Relaxed structures: CsVMo2O8

In CsVMo2O8, one Mo atom in 6 was replaced by Nb or W. All runs used one cell of 36 atoms, in which the atoms and the lattice relaxed.

CsVMo2O8 (P-3), spin-polarized, relaxed in r2SCAN:
{"group": "P-3", "cell": {"a": 5.704, "c": 8.002}, "sites": [["Cs", "1a", 0, 0, 0], ["Mo", "2d", "1/3", "2/3", 0.2882], ["O", "2d", "1/3", "2/3", 0.0724], ["O", "6g", 0.162, 0.8379, 0.3582], ["V", "1b", 0, 0, 0.5]]}

CsVMo2O8 (started in P-3), spin-polarized, relaxed in PBEsol:
{"group": "P-3m1", "cell": {"a": 5.67, "c": 7.96}, "sites": [["Cs", "1a", 0, 0, 0], ["Mo", "2d", "1/3", "2/3", 0.2884], ["O", "2d", "1/3", "2/3", 0.0711], ["O", "6i", 0.1606, 0.3211, 0.3586], ["V", "1b", 0, 0, 0.5]]}

Nb substituting for Mo in CsVMo2O8 (P-3), 1 in 6, spin-polarized, relaxed in r2SCAN:
{"group": "R3", "cell": {"a": 9.883, "c": 24.106}, "sites": [["Cs", "9b", 0.0015, 0.6677, 0.3333], ["Mo", "3a", 0, 0, 0.0961], ["Mo", "3a", 0, 0, 0.7628], ["Mo", "9b", 0.0002, 0.3361, 0.5703], ["Nb", "3a", 0, 0, 0.4298], ["O", "3a", 0, 0, 0.0246], ["O", "3a", 0, 0, 0.357], ["O", "3a", 0, 0, 0.6912], ["O", "9b", 0.0001, 0.8194, 0.4543], ["O", "9b", 0.0002, 0.5079, 0.5471], ["O", "9b", 0.0009, 0.3372, 0.6417], ["O", "9b", 0.001, 0.5039, 0.881], ["O", "9b", 0.0021, 0.8302, 0.7859], ["O", "9b", 0.1635, 0.6687, 0.7859], ["O", "9b", 0.1638, 0.8292, 0.5476], ["V", "9b", 0.0036, 0.6668, 0.1657]]}

Nb substituting for Mo in CsVMo2O8 (P-3), 1 in 6, spin-polarized, relaxed in PBEsol:
{"group": "R3", "cell": {"a": 9.828, "c": 23.973}, "sites": [["Cs", "9b", 0.0003, 0.6696, 0.6668], ["Mo", "3a", 0, 0, 0.0966], ["Mo", "3a", 0, 0, 0.4299], ["Mo", "9b", 0.0002, 0.3343, 0.9035], ["Nb", "3a", 0, 0, 0.7624], ["O", "3a", 0, 0, 0.0244], ["O", "3a", 0, 0, 0.3578], ["O", "3a", 0, 0, 0.6889], ["O", "9b", 0.0002, 0.5069, 0.8798], ["O", "9b", 0.001, 0.3358, 0.9755], ["O", "9b", 0.0021, 0.8291, 0.1203], ["O", "9b", 0.1525, 0.6669, 0.4538], ["O", "9b", 0.1609, 0.8275, 0.5472], ["O", "9b", 0.1609, 0.8274, 0.8803], ["O", "9b", 0.1625, 0.6688, 0.1203], ["V", "9b", 0.0031, 0.6667, 0.4993]]}

Nb substituting for Mo in CsVMo2O8 (P-3), 1 in 6, spin-polarized, relaxed in r2SCAN0:
{"group": "R3", "cell": {"a": 9.835, "c": 24.138}, "sites": [["Cs", "9b", 0.0005, 0.6655, 0.3332], ["Mo", "3a", 0, 0, 0.0964], ["Mo", "3a", 0, 0, 0.4295], ["Mo", "9b", 0.0001, 0.3365, 0.9034], ["Nb", "3a", 0, 0, 0.7634], ["O", "3a", 0, 0, 0.0257], ["O", "3a", 0, 0, 0.3589], ["O", "3a", 0, 0, 0.6916], ["O", "9b", 0.0001, 0.5024, 0.2146], ["O", "9b", 0.001, 0.3375, 0.9739], ["O", "9b", 0.001, 0.8204, 0.7878], ["O", "9b", 0.0043, 0.8323, 0.1191], ["O", "9b", 0.1601, 0.8254, 0.2138], ["O", "9b", 0.164, 0.6676, 0.119], ["O", "9b", 0.166, 0.8296, 0.881], ["V", "9b", 0.0039, 0.6668, 0.499]]}

W substituting for Mo in CsVMo2O8 (P-3), 1 in 6, spin-polarized, relaxed in r2SCAN:
{"group": "R3", "cell": {"a": 9.888, "c": 24.118}, "sites": [["Cs", "9b", 0.0033, 0.6679, 0], ["Mo", "3a", 0, 0, 0.0968], ["Mo", "3a", 0, 0, 0.7633], ["Mo", "9b", 0.0001, 0.331, 0.5708], ["O", "3a", 0, 0, 0.0253], ["O", "3a", 0, 0, 0.3551], ["O", "3a", 0, 0, 0.692], ["O", "9b", 0.001, 0.3266, 0.6422], ["O", "9b", 0.0014, 0.5065, 0.2134], ["O", "9b", 0.0016, 0.5068, 0.8804], ["O", "9b", 0.0016, 0.5027, 0.5496], ["O", "9b", 0.0032, 0.8305, 0.7866], ["O", "9b", 0.1623, 0.6686, 0.1168], ["O", "9b", 0.1652, 0.6723, 0.7867], ["V", "9b", 0.0007, 0.6673, 0.8336], ["W", "3a", 0, 0, 0.4276]]}

W substituting for Mo in CsVMo2O8 (P-3), 1 in 6, spin-polarized, relaxed in PBEsol:
{"group": "R3", "cell": {"a": 9.829, "c": 23.921}, "sites": [["Cs", "9b", 0.0008, 0.6673, 0.6665], ["Mo", "3a", 0, 0, 0.0964], ["Mo", "3a", 0, 0, 0.7631], ["Mo", "9b", 0.0006, 0.3339, 0.2371], ["O", "3a", 0, 0, 0.0241], ["O", "3a", 0, 0, 0.3562], ["O", "3a", 0, 0, 0.6908], ["O", "9b", 0, 0.8266, 0.4523], ["O", "9b", 0.0003, 0.332, 0.6428], ["O", "9b", 0.0011, 0.828, 0.7865], ["O", "9b", 0.1604, 0.8269, 0.2136], ["O", "9b", 0.1606, 0.8272, 0.5469], ["O", "9b", 0.1609, 0.8276, 0.8808], ["O", "9b", 0.1612, 0.6676, 0.7865], ["V", "9b", 0, 0.6654, 0.5003], ["W", "3a", 0, 0, 0.4292]]}
